Relaxed structures: Ta2Ni

In Ta2Ni, a fraction x of the Ta atoms was replaced by Nb. Every composition used one cell of 6 atoms with 4 of these sites, and the atoms and the lattice relaxed.

Ta3NbNi2 (Fmm2), relaxed in PBEsol (our DFT code):
{"group": "Fmm2", "cell": {"a": 4.811, "b": 8.749, "c": 8.68}, "sites": [["Nb", "4a", 0, 0, 0.1579], ["Ni", "8b", 0.25, 0.25, 0.2502], ["Ta", "4a", 0, 0, 0.8412], ["Ta", "8c", 0, 0.1589, 0.5003]]}

TaNbNi (Ima2), relaxed in MS-PBEl (VASP):
{"group": "Ima2", "cell": {"a": 4.828, "b": 6.18, "c": 6.179}, "sites": [["Nb", "4b", 0.25, 0.1578, 0.5915], ["Ni", "4a", 0, 0, 0.2496], ["Ta", "4b", 0.25, 0.6594, 0.4089]]}

TaNbNi (Ima2), relaxed in HSE06 (our DFT code):
{"group": "Ima2", "cell": {"a": 4.848, "b": 6.181, "c": 6.182}, "sites": [["Nb", "4b", 0.25, 0.1577, 0.5912], ["Ni", "4a", 0, 0, 0.2499], ["Ta", "4b", 0.25, 0.6594, 0.4089]]}

TaNbNi (Ima2), relaxed in HISS (our DFT code):
{"group": "Ima2", "cell": {"a": 4.847, "b": 6.164, "c": 6.167}, "sites": [["Nb", "4b", 0.25, 0.1579, 0.5909], ["Ni", "4a", 0, 0, 0.2499], ["Ta", "4b", 0.25, 0.6595, 0.4091]]}

Nb2Ni (I4/mcm), relaxed in MS-PBEl (VASP):
{"group": "I4/mcm", "cell": {"a": 6.189, "c": 4.839}, "sites": [["Nb", "8h", 0.1583, 0.3417, 0.5], ["Ni", "4a", 0, 0, 0.25]]}
